Relaxed structures: Sc2SnS4

In Sc2SnS4, every Sc atom was replaced by Al or In. Each began in the structure of Sc2SnS4, and the atoms and the lattice relaxed within its symmetry.

Sc2SnS4 (Cmcm), unstable to distortion according to a learned potential, relaxed in r2SCAN (VASP):
{"group": "Cmcm", "cell": {"a": 3.761, "b": 12.44, "c": 12.882}, "sites": [["S", "4a", 0, 0, 0], ["S", "4c", 0, 0.4399, 0.75], ["S", "8f", 0, 0.2665, 0.1124], ["Sc", "8f", 0, 0.3611, 0.5625], ["Sn", "4c", 0, 0.0925, 0.75]]}

Sc2SnS4 (Cmcm), unstable to distortion according to a learned potential, relaxed in PBEsol (VASP):
{"group": "Cmcm", "cell": {"a": 3.708, "b": 12.278, "c": 12.678}, "sites": [["S", "4a", 0, 0, 0], ["S", "4c", 0, 0.4382, 0.75], ["S", "8f", 0, 0.2676, 0.1145], ["Sc", "8f", 0, 0.3618, 0.5628], ["Sn", "4c", 0, 0.0955, 0.75]]}

Al2SnS4 (Cmcm), unstable to distortion according to a learned potential, relaxed in r2SCAN (VASP):
{"group": "Cmcm", "cell": {"a": 3.666, "b": 12.005, "c": 12.011}, "sites": [["Al", "8f", 0, 0.3526, 0.5647], ["S", "4a", 0, 0, 0], ["S", "4c", 0, 0.4281, 0.75], ["S", "8f", 0, 0.2673, 0.1095], ["Sn", "4c", 0, 0.0881, 0.75]]}

Al2SnS4 (Cmcm), unstable to distortion according to a learned potential, relaxed in PBEsol (VASP):
{"group": "Cmcm", "cell": {"a": 3.645, "b": 11.881, "c": 11.91}, "sites": [["Al", "8f", 0, 0.3551, 0.5642], ["S", "4a", 0, 0, 0], ["S", "4c", 0, 0.4298, 0.75], ["S", "8f", 0, 0.2678, 0.1112], ["Sn", "4c", 0, 0.0927, 0.75]]}

In2SnS4 (Cmcm), unstable to distortion according to a learned potential, relaxed in PBEsol (VASP):
{"group": "Cmcm", "cell": {"a": 3.866, "b": 12.552, "c": 12.48}, "sites": [["In", "8f", 0, 0.3594, 0.5642], ["S", "4a", 0, 0, 0], ["S", "4c", 0, 0.4486, 0.75], ["S", "8f", 0, 0.2713, 0.1192], ["Sn", "4c", 0, 0.0988, 0.75]]}

In2SnS4 (Cmcm), held on the lattice of Sc2SnS4, relaxed in r2SCAN (VASP):
{"group": "Cmcm", "cell": {"a": 3.761, "b": 12.44, "c": 12.882}, "sites": [["In", "8f", 0, 0.3599, 0.5652], ["S", "4a", 0, 0, 0], ["S", "4c", 0, 0.4458, 0.75], ["S", "8f", 0, 0.2724, 0.1163], ["Sn", "4c", 0, 0.0995, 0.75]]}

In2SnS4 (Cmcm), held on the lattice of Sc2SnS4, relaxed in PBEsol (VASP):
{"group": "Cmcm", "cell": {"a": 3.708, "b": 12.278, "c": 12.678}, "sites": [["In", "8f", 0, 0.3604, 0.5645], ["S", "4a", 0, 0, 0], ["S", "4c", 0, 0.4455, 0.75], ["S", "8f", 0, 0.2738, 0.1193], ["Sn", "4c", 0, 0.101, 0.75]]}
